Relaxed structures: TiFe3O6

In TiFe3O6, every Ti atom was replaced by Sc or Cr. Each began in the structure of TiFe3O6, and the atoms and the lattice relaxed within its symmetry.

TiFe3O6 (R3), spin-polarized, relaxed in PBE (VASP):
{"group": "R3", "cell": {"a": 5.047, "c": 14.006}, "sites": [["Fe", "3a", 0, 0, 0.1435], ["Fe", "3a", 0, 0, 0.3551], ["Fe", "3a", 0, 0, 0.648], ["O", "9b", 0.0021, 0.6938, 0.7515], ["O", "9b", 0.0268, 0.3478, 0.9149], ["Ti", "3a", 0, 0, 0.8543]]}

CrFe3O6 (R3), held on the lattice of TiFe3O6, spin-polarized, relaxed in PBE (VASP):
{"group": "R3", "cell": {"a": 5.047, "c": 14.006}, "sites": [["Cr", "3a", 0, 0, 0.8452], ["Fe", "3a", 0, 0, 0.15], ["Fe", "3a", 0, 0, 0.3572], ["Fe", "3a", 0, 0, 0.6398], ["O", "9b", 0.0015, 0.6926, 0.7531], ["O", "9b", 0.0276, 0.3537, 0.9162]]}
